EuAgSF (P4/nmm)

EuAgSF was modelled from EuAgSeF (P4/nmm) by replacing Se by S.

Our DFT code relaxed the cell in PBEsol, with our DFT code's soft PAW datasets, plane waves to 420 eV, Gaussian smearing of 0.1 eV. That geometry also served for PBEsol+SOC (VASP).

Computing times, on virtual CPUs of a shared AMD EPYC server
Method | k-points | One run
PBEsol (our DFT code) | 9×9×4 | 71 s on 1 CPU
PBEsol+SOC (VASP) | 9×9×4 | not given
r2SCAN (our DFT code) | 9×9×4 | 77 s on 1 CPU
HSE06 (our DFT code) | 9×9×4 | 62 s on 16 CPUs
One run is the wall time to compute the 8-atom cell from scratch, at fixed geometry with those k-points, plus any analysis of its bands, orbitals and charges, which differs between methods.

The formation energy's elemental references include the S8 molecule. PBEsol: Without U the 4f levels lie too near the Fermi level. PBEsol+SOC: Without U the 4f levels lie too near the Fermi level; the spins' axis needn't be the easy one; such a functional's orbital moments tend to be too small, by 30 to 50% in metallic Fe and Co and several times over in CoO; the orbital moments and any gap depend on which of an open shell's states the run finds, which needn't be the lowest. Bulk EuAgSF was computed with parallel spins. At its relaxed geometry under PBEsol, the lower of two antiparallel starts ends within 15 meV per magnetic atom, so the true order is left open.

Formation energy (eV/atom): PBEsol gives −2.032
Spin moment per atom (μB): PBEsol gives 1.73, PBEsol+SOC gives 1.72
Volume per atom (Å³): PBEsol gives 17.50

It has no band gap in PBEsol, and the states at the Fermi level are mainly Eu f. BEEF-vdW in the program VASP disagrees on the volume per atom, giving 19.38 Å³. The machine-learned potential SevenNet-0 disagrees on the volume per atom, giving 18.95 Å³.

At 0 K, PBEsol finds no imaginary vibration at the zone centre, though the machine-learned potential SevenNet-0 finds it unstable, with imaginary vibration in a supercell of 32 atoms (down to 33i cm⁻¹).

{"space_group": "P4/nmm (No. 129, origin choice 1)", "abc_angstrom": [3.963, 3.963, 8.914], "angles": [90, 90, 90], "sites": [["F", "2b", 0, 0, 0.5], ["S", "2c", 0, 0.5, 0.2026], ["Ag", "2a", 0, 0, 0], ["Eu", "2c", 0.5, 0, 0.3356]]}